Relaxed structures: S

Films of S with (001) faces were cut to different thicknesses. Each has the bulk's composition, and bare surfaces. The in-plane lattice was held at the bulk's, and all atoms relaxed.

The (001) surface of S (Cmmm), 7.7 Å film, relaxed in PBE:
3
Lattice="2.5844 -0.0142 0 -0.0273 2.5843 0 0 0 18.1513" pbc="T T F"
S -0.014 1.292 6.711
S -0.014 1.292 9.076
S -0.014 1.292 11.44

The (001) surface of S (Cmmm), 10.3 Å film, relaxed in PBE:
4
Lattice="2.5844 -0.0142 0 -0.0273 2.5843 0 0 0 20.7269" pbc="T T F"
S -0.014 1.292 6.358
S -0.014 1.292 9.31
S -0.014 1.292 11.416
S -0.014 1.292 14.369

The (001) surface of S (Cmmm), 12.9 Å film, relaxed in PBE:
5
Lattice="2.5844 -0.0142 0 -0.0273 2.5843 0 0 0 23.3025" pbc="T T F"
S -0.014 1.292 6.685
S -0.014 1.292 8.994
S -0.014 1.292 11.651
S -0.014 1.292 14.309
S -0.014 1.292 16.618

The (001) surface of S (Cmmm), 15.5 Å film, relaxed in PBE (doubtful):
6
Lattice="2.5844 -0.0142 0 -0.0273 2.5843 0 0 0 25.8782" pbc="T T F"
S -0.014 1.292 6.226
S -0.014 1.292 9.081
S -0.014 1.292 11.141
S -0.014 1.292 14.737
S -0.014 1.292 16.797
S -0.014 1.292 19.652
